Trigonal Pd9Mg2Cd from first principles

Pd9Mg2Cd was built from Pd3In (Pm-3m) by replacing 33.3% of the In by Cd in an ordered pattern, then replacing In by Mg.

We optimised the atoms and lattice with plane-wave r2SCAN in our DFT code, keeping the symmetry. For comparison we relaxed it with the hybrid HISS (our DFT code), PBEsol (our DFT code) and the machine-learned potential SevenNet-0.

Computing times, on virtual CPUs of a shared AMD EPYC server
Method | k-points | One run
r2SCAN (our DFT code) | 7×7×5 | 66 s on 1 CPU
PBEsol (our DFT code) | 7×7×5 | 50 s on 1 CPU
MS-B86bl (VASP) | 7×7×5 | not given
HISS (our DFT code) | 7×7×5 | 63 s on 12 CPUs
SevenNet-0 | n/a | under 1 s on 1 CPU
One run is the wall time to compute the 12-atom cell from scratch, at fixed geometry with those k-points, plus any analysis of its bands, orbitals and charges, which differs between methods.

HISS tends to make a metal's bands too wide and its moments too large, so a GGA is often nearer to measurement. HISS is a doubly range-separated hybrid on PBE, with exact exchange only at middle range. The density of states is a broadened average over interpolated bands, and can be 20% or more from the value at the Fermi level itself.

Formation energy (eV/atom): r2SCAN gives −0.405, PBEsol gives −0.383, SevenNet-0 gives −0.407
Volume per atom (Å³): r2SCAN gives 15.43, HISS gives 15.55, PBEsol gives 15.10, SevenNet-0 gives 16.02
Bulk modulus (GPa): PBEsol gives 157, SevenNet-0 gives 127
Density of states within 0.4 eV of E_F (states/eV per atom): r2SCAN gives 0.80, HISS gives 0.57, PBEsol gives 0.84
Shear modulus (GPa): PBEsol gives 46, SevenNet-0 gives 26
Debye temperature from elasticity (K): PBEsol gives 289, SevenNet-0 gives 218
Highest phonon at Γ (cm⁻¹): r2SCAN gives 251, PBEsol gives 264, SevenNet-0 gives 208

It has no band gap in r2SCAN, and the states at the Fermi level are mainly Pd d. It has none in HISS either.

At 0 K, r2SCAN finds no imaginary vibration at the zone centre.

The crystal is trigonal (P-3m1). Its primitive cell in fractional coordinates:
a, b, c = 5.587, 5.587, 6.848 Å; α, β, γ = 90°, 90°, 60°
Pd 0 0.5 0
Pd 0.3349 0.8325 0.3355
Pd 0.6651 0.1675 0.6645
Pd 0.5 0 0
Pd 0.8325 0.3349 0.3355
Pd 0.1675 0.6651 0.6645
Pd 0.1675 0.1675 0.6645
Pd 0.5 0.5 0
Pd 0.8325 0.8325 0.3355
Cd 0 0 0
Mg 0.3333 0.3333 0.334
Mg 0.6667 0.6667 0.666